Computed properties of Na4Li4HfSnO8 (P-1)

Na4Li4HfSnO8 was built from Na2Li2HfO4 (C2/m) by replacing 50% of the Hf by Sn in an ordered pattern. The last r2SCAN run on this cell left a force of 0.08 eV/Å, so it isn't at rest in the electronic state that this run found.

Method
The geometry is from r2SCAN (VASP, 520 eV cutoff) under symmetry constraints. Single-point runs followed with the hybrid HSE06 (VASP). Values from PBEsol (VASP) follow a separate relaxation.

Computing times, on virtual CPUs of a shared Intel Xeon server
Method | k-points | One run
r2SCAN (VASP) | 4×4×4 | not given
PBEsol (VASP) | 4×4×4 | not given
rSCAN (GPAW) | 4×4×4 | 21 min on 8 CPUs
mBEEF (VASP) | 4×4×4 | not given
HSE06 (VASP) | 2×2×2 | not given
HSE12 (VASP) | 2×2×2 | not given
One run is the wall time to compute the 18-atom cell from scratch, at fixed geometry with those k-points, plus any analysis of its bands, orbitals and charges, which differs between methods.

Optical values are for the mean permittivity over polarisations, from direct transitions, broadened by 0.1 eV or more, and lack excitons, local fields and phonons. They have a k-mesh of their own (6×6×6), which can leave them a few per cent off. For HSE06 they come from the transitions of r2SCAN, all moved by the difference between the direct gaps, which can jump by a few tenths of an eV where that gap changes its k-point or its bands. The onset of absorption is not the band gap. In tests on known crystals, it was typically 23% too low in PBEsol and 8% too low in r2SCAN, but 9% too high with the hybrid HSE06.

Structure
The crystal is triclinic (P-1). Its primitive cell in extended XYZ format, in Å:
18
Lattice="5.4661 -1.5912 -0.0119 0.7201 1.5927 6.0896 -0.0011 -6.3685 -0.0005" pbc="T T T"
Li 0.823 -0.006 3.747
Li 0.832 -3.173 3.75
Li 5.362 -6.361 2.331
Li 5.353 -3.194 2.327
O 0.9 -0.002 1.834
O 0.911 -3.184 1.843
O 5.285 -6.365 4.244
O 5.274 -3.183 4.234
O 4.227 -6.354 0.702
O 4.228 -3.197 0.694
O 1.958 -0.013 5.375
O 1.957 -3.17 5.383
Na 3.664 -1.59 4.759
Na 3.652 -4.771 4.775
Na 2.521 -4.777 1.318
Na 2.533 -1.596 1.302
Sn 0 0 0
Hf -0.001 -3.184 0

Properties
Band gap (eV): r2SCAN gives 3.21, HSE06 gives 4.23, PBEsol gives 2.55
Formation energy (eV/atom): r2SCAN gives −2.281, PBEsol gives −2.110
Volume per atom (Å³): r2SCAN gives 11.78, PBEsol gives 11.89
Onset of strong absorption (10 per μm), in eV: r2SCAN gives 4.61, HSE06 gives 5.44, PBEsol gives 3.97

In r2SCAN the gap is direct in this ordered cell; the valence edge is mainly O p.

Stability
At 0 K, PBEsol finds no imaginary vibration at the zone centre. Its r2SCAN energy of mixing from Na2Li2HfO4 and Na2Li2SnO4 in the C2/m structure is +8 meV/atom.